Relaxed structures: H2CdO2

In H2CdO2, a fraction x of the Cd atoms was replaced by Mg. Every composition used one cell of 10 atoms with 2 of these sites, and the atoms and the lattice relaxed.

H2CdO2 (started in P-3m1), relaxed in r2SCAN+rVV10 (our DFT code):
{"group": "C2/m", "cell": {"a": 6.065, "b": 3.502, "c": 4.568, "beta": 90.01}, "sites": [["Cd", "2a", 0, 0, 0], ["H", "4i", 0.1666, 0.5, 0.5468], ["O", "4i", 0.1666, 0.5, 0.7581]]}

H4MgCdO4 (C2/m), relaxed in r2SCAN+rVV10 (our DFT code):
{"group": "C2/m", "cell": {"a": 10.821, "b": 3.292, "c": 5.822, "beta": 122.02}, "sites": [["Cd", "2d", 0, 0.5, 0.5], ["H", "4i", 0.22, 0.5, 0.3731], ["H", "4i", 0.2231, 0, 0.9017], ["Mg", "2a", 0, 0, 0], ["O", "4i", 0.1153, 0.5, 0.2593], ["O", "4i", 0.1184, 0, 0.8127]]}

H2MgO2 (P-3m1), relaxed in PBE+D3(BJ) (VASP):
{"group": "P-3m1", "cell": {"a": 3.149, "c": 4.59}, "sites": [["H", "2d", "1/3", "2/3", 0.5615], ["Mg", "1a", 0, 0, 0], ["O", "2d", "1/3", "2/3", 0.7731]]}
